Relaxed structures: PbHgTe2

In PbHgTe2, every Te atom was replaced by S or Se. Each began in the structure of PbHgTe2, and the atoms and the lattice relaxed within its symmetry.

PbHgTe2 (P3m1), unstable to distortion according to a learned potential, relaxed in r2SCAN (VASP):
{"group": "P3m1", "cell": {"a": 4.624, "c": 8.908}, "sites": [["Hg", "1b", "1/3", "2/3", 0.0027], ["Pb", "1c", "2/3", "1/3", 0.508], ["Te", "1b", "1/3", "2/3", 0.3362], ["Te", "1c", "2/3", "1/3", 0.9031]]}

PbHgTe2 (P3m1), unstable to distortion according to a learned potential, relaxed in LDA (CP2K):
{"group": "P3m1", "cell": {"a": 4.521, "c": 8.688}, "sites": [["Hg", "1b", "1/3", "2/3", 0.0053], ["Pb", "1c", "2/3", "1/3", 0.51], ["Te", "1b", "1/3", "2/3", 0.3365], ["Te", "1c", "2/3", "1/3", 0.8981]]}

PbHgSe2 (P3m1), unstable to distortion according to a learned potential, relaxed in r2SCAN (VASP):
{"group": "P3m1", "cell": {"a": 4.373, "c": 8.295}, "sites": [["Hg", "1b", "1/3", "2/3", 0.0012], ["Pb", "1c", "2/3", "1/3", 0.5066], ["Se", "1b", "1/3", "2/3", 0.3385], ["Se", "1c", "2/3", "1/3", 0.9037]]}

PbHgSe2 (P3m1), unstable to distortion according to a learned potential, relaxed in LDA (CP2K):
{"group": "P3m1", "cell": {"a": 4.272, "c": 8.09}, "sites": [["Hg", "1b", "1/3", "2/3", 0.0036], ["Pb", "1c", "2/3", "1/3", 0.5091], ["Se", "1b", "1/3", "2/3", 0.3382], ["Se", "1c", "2/3", "1/3", 0.8991]]}
